Relaxed structures: Hf3Ti4N7

The amount of C in Hf3Ti4N7 was varied, by putting it in place of one N atom (site 1 of 7) in cells of 28 and 14 atoms. In each cell the atoms and the lattice relaxed.

Hf3Ti4N7 (I4mm), relaxed in PBEsol:
{"group": "I4mm", "cell": {"a": 3.082, "c": 30.442}, "sites": [["Hf", "2a", 0, 0, 0.288], ["Hf", "2a", 0, 0, 0.4305], ["Hf", "2a", 0, 0, 0.7101], ["N", "2a", 0, 0, 0.0708], ["N", "2a", 0, 0, 0.2115], ["N", "2a", 0, 0, 0.3588], ["N", "2a", 0, 0, 0.5026], ["N", "2a", 0, 0, 0.6393], ["N", "2a", 0, 0, 0.7859], ["N", "2a", 0, 0, 0.931], ["Ti", "2a", 0, 0, 0.0042], ["Ti", "2a", 0, 0, 0.1376], ["Ti", "2a", 0, 0, 0.5711], ["Ti", "2a", 0, 0, 0.8584]]}

Hf3Ti4N7 (I4mm), relaxed in r2SCAN+SOC:
{"group": "I4mm", "cell": {"a": 3.1, "c": 30.662}, "sites": [["Hf", "2a", 0, 0, 0.2887], ["Hf", "2a", 0, 0, 0.4304], ["Hf", "2a", 0, 0, 0.7097], ["N", "2a", 0, 0, 0.0707], ["N", "2a", 0, 0, 0.2118], ["N", "2a", 0, 0, 0.3591], ["N", "2a", 0, 0, 0.5023], ["N", "2a", 0, 0, 0.6396], ["N", "2a", 0, 0, 0.7853], ["N", "2a", 0, 0, 0.9312], ["Ti", "2a", 0, 0, 0.0047], ["Ti", "2a", 0, 0, 0.137], ["Ti", "2a", 0, 0, 0.5712], ["Ti", "2a", 0, 0, 0.8583]]}

Hf3Ti4N7 (I4mm), relaxed in HSE06:
{"group": "I4mm", "cell": {"a": 3.09, "c": 30.564}, "sites": [["Hf", "2a", 0, 0, 0.2887], ["Hf", "2a", 0, 0, 0.4305], ["Hf", "2a", 0, 0, 0.7095], ["N", "2a", 0, 0, 0.0706], ["N", "2a", 0, 0, 0.2115], ["N", "2a", 0, 0, 0.3592], ["N", "2a", 0, 0, 0.5026], ["N", "2a", 0, 0, 0.6393], ["N", "2a", 0, 0, 0.7853], ["N", "2a", 0, 0, 0.9316], ["Ti", "2a", 0, 0, 0.0052], ["Ti", "2a", 0, 0, 0.1365], ["Ti", "2a", 0, 0, 0.5713], ["Ti", "2a", 0, 0, 0.8583]]}

Hf3Ti4N7 (I4mm), relaxed in HSE12s:
{"group": "I4mm", "cell": {"a": 3.084, "c": 30.481}, "sites": [["Hf", "2a", 0, 0, 0.2887], ["Hf", "2a", 0, 0, 0.4306], ["Hf", "2a", 0, 0, 0.7095], ["N", "2a", 0, 0, 0.0706], ["N", "2a", 0, 0, 0.2113], ["N", "2a", 0, 0, 0.3592], ["N", "2a", 0, 0, 0.5027], ["N", "2a", 0, 0, 0.6391], ["N", "2a", 0, 0, 0.7854], ["N", "2a", 0, 0, 0.9317], ["Ti", "2a", 0, 0, 0.0051], ["Ti", "2a", 0, 0, 0.1365], ["Ti", "2a", 0, 0, 0.5712], ["Ti", "2a", 0, 0, 0.8584]]}

C substituting for N (site 1 of 7) in Hf3Ti4N7 (I4mm), 7.14% C, relaxed in r2SCAN:
28
Lattice="-3.1048 3.1048 0 -3.105 -3.105 0 1.5525 1.5525 15.3594" pbc="T T T"
Hf -1.552 -1.552 2.148
N -3.105 0 2.13
N 0 0 2.109
Hf -1.552 1.552 2.148
N -1.552 -1.552 4.323
N -1.552 1.552 4.323
Ti -3.105 0 4.375
Ti 0 0 4.356
Hf -1.552 -1.552 6.478
Hf -1.552 1.552 6.474
N -3.105 0 6.606
N 0 0 6.607
N -1.552 -1.552 8.848
N -1.552 1.552 8.836
Hf -3.105 0 8.909
Hf 0 0 8.917
N -3.105 0 11.057
N 0 0 11.058
Ti -1.552 -1.552 11.168
Ti -1.552 1.552 11.151
N -1.552 -1.552 13.189
Ti -3.105 0 13.172
Ti 0 0 13.17
C -1.552 1.552 13.186
Ti -1.552 -1.552 15.202
Ti -1.552 1.552 15.207
N -3.105 0 15.3
N 0 0 15.302

C substituting for N (site 1 of 7) in Hf3Ti4N7 (I4mm), 7.14% C, relaxed in PBEsol:
28
Lattice="-3.0867 3.0867 0 -3.0869 -3.0869 0 1.5434 1.5434 15.2372" pbc="T T T"
Hf -1.543 -1.543 2.126
N -3.087 0 2.118
N 0 0 2.101
Hf -1.543 1.543 2.127
N -1.543 -1.543 4.299
Ti -3.087 0 4.332
Ti 0 0 4.314
N -1.543 1.543 4.298
Hf -1.543 1.543 6.445
Hf -1.543 -1.543 6.452
N -3.087 0 6.531
N 0 0 6.531
N -1.543 -1.543 8.786
Hf -3.087 0 8.828
Hf 0 0 8.835
N -1.543 1.543 8.775
N -3.087 0 10.979
N 0 0 10.98
Ti -1.543 1.543 11.039
Ti -1.543 -1.543 11.054
N -1.543 -1.543 13.08
Ti -3.087 0 13.069
Ti 0 0 13.068
C -1.543 1.543 13.079
Ti -1.543 -1.543 15.1
Ti -1.543 1.543 15.109
N -3.087 0 15.169
N 0 0 15.17

C substituting for N (site 1 of 7) in Hf3Ti4N7 (I4mm), 7.14% C, relaxed in r2SCAN+SOC:
28
Lattice="-3.1038 3.1038 0 -3.1039 -3.1039 0 1.5519 1.5519 15.3573" pbc="T T T"
Hf -1.552 -1.552 2.149
N -3.104 0 2.13
N 0 0 2.108
Hf -1.552 1.552 2.149
N -1.552 -1.552 4.322
N -1.552 1.552 4.322
Ti -3.104 0 4.375
Ti 0 0 4.356
Hf -1.552 -1.552 6.477
Hf -1.552 1.552 6.473
N -3.104 0 6.606
N 0 0 6.607
N -1.552 -1.552 8.847
N -1.552 1.552 8.834
Hf -3.104 0 8.908
Hf 0 0 8.915
N -3.104 0 11.055
N 0 0 11.056
Ti -1.552 1.552 11.148
Ti -1.552 -1.552 11.166
N -1.552 -1.552 13.187
Ti -3.104 0 13.17
Ti 0 0 13.169
C -1.552 1.552 13.184
Ti -1.552 -1.552 15.2
Ti -1.552 1.552 15.206
N -3.104 0 15.299
N 0 0 15.3

C substituting for N (site 1 of 7) in Hf3Ti4N7 (I4mm), 7.14% C, relaxed in HSE06:
28
Lattice="-3.0952 3.0952 0 -3.0953 -3.0953 0 1.5476 1.5476 15.3098" pbc="T T T"
Hf -1.548 -1.548 2.143
N -3.095 0 2.113
N 0 0 2.086
Hf -1.548 1.548 2.141
N -1.548 -1.548 4.303
Ti 0 0 4.342
N -1.548 1.548 4.304
Ti -3.095 0 4.365
Hf -1.548 -1.548 6.449
Hf -1.548 1.548 6.448
N -3.095 0 6.59
N 0 0 6.594
N -1.548 -1.548 8.828
N -1.548 1.548 8.814
Hf -3.095 0 8.887
Hf 0 0 8.897
N -3.095 0 11.029
N 0 0 11.03
Ti -1.548 1.548 11.127
Ti -1.548 -1.548 11.152
Ti -3.095 0 13.126
Ti 0 0 13.121
C -1.548 1.548 13.146
N -1.548 -1.548 13.152
Ti -1.548 -1.548 15.136
Ti -1.548 1.548 15.142
N -3.095 0 15.244
N 0 0 15.246

C substituting for N (site 1 of 7) in Hf3Ti4N7 (I4mm), 7.14% C, relaxed in HSE12s:
28
Lattice="-3.0885 3.0885 0 -3.0886 -3.0886 0 1.5443 1.5443 15.2674" pbc="T T T"
Hf -1.544 -1.544 2.134
N -3.089 0 2.105
N 0 0 2.078
Hf -1.544 1.544 2.132
N -1.544 -1.544 4.295
Ti 0 0 4.319
N -1.544 1.544 4.294
Ti -3.089 0 4.354
Hf -1.544 -1.544 6.441
Hf -1.544 1.544 6.435
N -3.089 0 6.564
N 0 0 6.567
N -1.544 -1.544 8.807
N -1.544 1.544 8.798
Hf -3.089 0 8.859
Hf 0 0 8.873
N -3.089 0 11.005
N 0 0 11.008
Ti -1.544 -1.544 11.106
Ti -1.544 1.544 11.096
N -1.544 -1.544 13.116
Ti -3.089 0 13.093
Ti 0 0 13.086
C -1.544 1.544 13.109
Ti -1.544 -1.544 15.106
Ti -1.544 1.544 15.105
N -3.089 0 15.197
N 0 0 15.197

C substituting for N (site 1 of 7) in Hf3Ti4N7 (I4mm), 14.3% C, relaxed in r2SCAN:
14
Lattice="0 -3.1073 0 -3.1073 0 0 1.5536 -1.5536 -15.4101" pbc="T T T"
Hf 0 -3.107 -13.255
N -1.554 -1.554 -13.274
N 0 -3.107 -11.08
Ti -1.554 -1.554 -11.018
Hf 0 -3.107 -8.923
N -1.554 -1.554 -8.772
N 0 -3.107 -6.551
Hf -1.554 -1.554 -6.466
N -1.554 -1.554 -4.326
Ti 0 -3.107 -4.213
C 0 -3.107 -2.18
Ti -1.554 -1.554 -2.195
Ti 0 -3.107 -0.16
N -1.554 -1.554 -0.047

C substituting for N (site 1 of 7) in Hf3Ti4N7 (I4mm), 14.3% C, relaxed in PBEsol:
14
Lattice="0 -3.0898 0 -3.0898 0 0 1.5449 -1.5449 -15.2785" pbc="T T T"
N -1.545 -1.545 -13.157
Hf 0 -3.09 -13.144
N 0 -3.09 -10.974
Ti -1.545 -1.545 -10.933
Hf 0 -3.09 -8.824
N -1.545 -1.545 -8.719
N 0 -3.09 -6.486
Hf -1.545 -1.545 -6.421
N -1.545 -1.545 -4.278
Ti 0 -3.09 -4.202
C 0 -3.09 -2.164
Ti -1.545 -1.545 -2.175
Ti 0 -3.09 -0.137
N -1.545 -1.545 -0.058

C substituting for N (site 1 of 7) in Hf3Ti4N7 (I4mm), 14.3% C, relaxed in r2SCAN+SOC:
14
Lattice="0 -3.1063 0 -3.1063 0 0 1.5532 -1.5532 -15.4067" pbc="T T T"
Hf 0 -3.106 -13.251
N -1.553 -1.553 -13.27
N 0 -3.106 -11.077
Ti -1.553 -1.553 -11.016
Hf 0 -3.106 -8.921
N -1.553 -1.553 -8.77
N 0 -3.106 -6.551
Hf -1.553 -1.553 -6.465
N -1.553 -1.553 -4.327
Ti 0 -3.106 -4.213
C 0 -3.106 -2.18
Ti -1.553 -1.553 -2.194
Ti 0 -3.106 -0.16
N -1.553 -1.553 -0.046

C substituting for N (site 1 of 7) in Hf3Ti4N7 (I4mm), 14.3% C, relaxed in HSE06:
14
Lattice="0 -3.0972 0 -3.0972 0 0 1.5486 -1.5486 -15.3628" pbc="T T T"
Hf 0 -3.097 -13.214
N -1.549 -1.549 -13.246
N 0 -3.097 -11.049
Ti -1.549 -1.549 -10.985
Hf 0 -3.097 -8.901
N -1.549 -1.549 -8.74
N 0 -3.097 -6.523
Hf -1.549 -1.549 -6.437
N -1.549 -1.549 -4.301
Ti 0 -3.097 -4.191
C 0 -3.097 -2.171
Ti -1.549 -1.549 -2.192
Ti 0 -3.097 -0.171
N -1.549 -1.549 -0.056

C substituting for N (site 1 of 7) in Hf3Ti4N7 (I4mm), 14.3% C, relaxed in HSE12s:
14
Lattice="0 -3.0914 0 -3.0914 0 0 1.5457 -1.5457 -15.3225" pbc="T T T"
Hf 0 -3.091 -13.179
N -1.546 -1.546 -13.216
N 0 -3.091 -11.019
Ti -1.546 -1.546 -10.957
Hf 0 -3.091 -8.876
N -1.546 -1.546 -8.719
N 0 -3.091 -6.501
Hf -1.546 -1.546 -6.421
N -1.546 -1.546 -4.287
Ti 0 -3.091 -4.181
C 0 -3.091 -2.165
Ti -1.546 -1.546 -2.186
Ti 0 -3.091 -0.169
N -1.546 -1.546 -0.058
